Relaxed structures: CuO

In CuO, one Cu atom in 18 (site 3 of 3) was replaced by B, In or Sb. All runs used one cell of 36 atoms, in which the atoms and the lattice relaxed.

CuO (P63mc), relaxed in PBE:
{"group": "P6_3mc", "cell": {"a": 3.182, "c": 15.843}, "sites": [["Cu", "2a", 0, 0, 0.0005], ["Cu", "2b", "1/3", "2/3", 0.334], ["Cu", "2b", "1/3", "2/3", 0.6681], ["O", "2a", 0, 0, 0.1238], ["O", "2b", "1/3", "2/3", 0.4573], ["O", "2b", "1/3", "2/3", 0.7913]]}

B substituting for Cu (site 3 of 3) in CuO (P63mc), 1 in 18, spin-polarized, relaxed in PBE:
{"group": "P31m", "cell": {"a": 5.437, "c": 15.689}, "sites": [["B", "1a", 0, 0, 0.5007], ["Cu", "1a", 0, 0, 0.9983], ["Cu", "2b", "1/3", "2/3", 0.0026], ["Cu", "2b", "1/3", "2/3", 0.4957], ["Cu", "3c", 0, 0.3297, 0.1735], ["Cu", "3c", 0, 0.3415, 0.8304], ["Cu", "3c", 0, 0.6549, 0.3463], ["Cu", "3c", 0, 0.6759, 0.6605], ["O", "1a", 0, 0, 0.1219], ["O", "1a", 0, 0, 0.5962], ["O", "2b", "1/3", "2/3", 0.1258], ["O", "2b", "1/3", "2/3", 0.6197], ["O", "3c", 0, 0.3315, 0.2963], ["O", "3c", 0, 0.3351, 0.9546], ["O", "3c", 0, 0.6736, 0.7841], ["O", "3c", 0, 0.7399, 0.4693]]}

B substituting for Cu (site 3 of 3) in CuO (P63mc), 1 in 18, spin-polarized, relaxed in r2SCAN (doubtful):
{"group": "P31m", "cell": {"a": 5.375, "c": 15.415}, "sites": [["B", "1a", 0, 0, 0.4998], ["Cu", "1a", 0, 0, 0.9913], ["Cu", "2b", "1/3", "2/3", 0.0089], ["Cu", "2b", "1/3", "2/3", 0.4989], ["Cu", "3c", 0, 0.3044, 0.3334], ["Cu", "3c", 0, 0.345, 0.6533], ["Cu", "3c", 0, 0.6547, 0.8285], ["Cu", "3c", 0, 0.7195, 0.1775], ["O", "1a", 0, 0, 0.4032], ["O", "1a", 0, 0, 0.868], ["O", "2b", "1/3", "2/3", 0.3756], ["O", "2b", "1/3", "2/3", 0.881], ["O", "3c", 0, 0.2621, 0.5296], ["O", "3c", 0, 0.3756, 0.2117], ["O", "3c", 0, 0.6699, 0.704], ["O", "3c", 0, 0.677, 0.0482]]}
